AgNiCuAl (P4mm)

This crystal was built from PtNiCuAl (P4mm; itself made from NiAl by substitution) by replacing Pt by Ir, then replacing Ir by Ag.

The geometry is from PBEsol (VASP, 500 eV cutoff) under symmetry constraints. Values from the machine-learned potential MACE-MPA-0 follow a separate relaxation.

Computing times, on virtual CPUs of a shared server
Method | k-points | Work | Runs | Total CPU time
PBEsol (VASP) | 13×13×7 | 6 cells of 4 atoms, relaxed | 56 | 97 min
LAK (VASP) | 13×13×7 | 6 cells of 4 atoms, fixed geometry | 6 | 70 min
This crystal was computed as one of a series. A total includes any relaxation, mostly from another method's geometry, and further runs for band edges, spin states, other properties or references, whose cells and meshes can differ.

The density of states is a broadened average over interpolated bands, and can be 20% or more from the value at the Fermi level itself. The properties listed below are for a state with no moment on Ni. The Fermi velocity is from interpolated bands, which at times puts it 10 to 20% too low.

The crystal is tetragonal (P4mm). Its primitive cell in POSCAR format:
AgNiCuAl
1.0
2.9042 0 0
0 2.9042 0
0 0 6.1622
Al Ni Cu Ag
1 1 1 1
Direct
0.5 0.5 0.2633
0 0 0.4676
0 0 0.0219
0.5 0.5 0.7472

At 0 K, MACE-MPA-0 finds it unstable, with imaginary vibration in a supercell of 16 atoms (down to 37i cm⁻¹).

Property | PBEsol | MACE-MPA-0
Formation energy (eV/atom) | −0.200 | −0.189
Volume per atom (Å³) | 12.99 | 13.57
Bulk modulus (GPa) | n/a | 114
Density of states at E_F (states/eV per atom) | 0.39 | n/a
Mean Fermi velocity (10⁵ m/s) | 6.6 | n/a

It has no band gap in PBEsol. With 18×18×9 k-points in place of 13×13×7, PBEsol gives a mean Fermi velocity of 7.2 × 10⁵ m/s.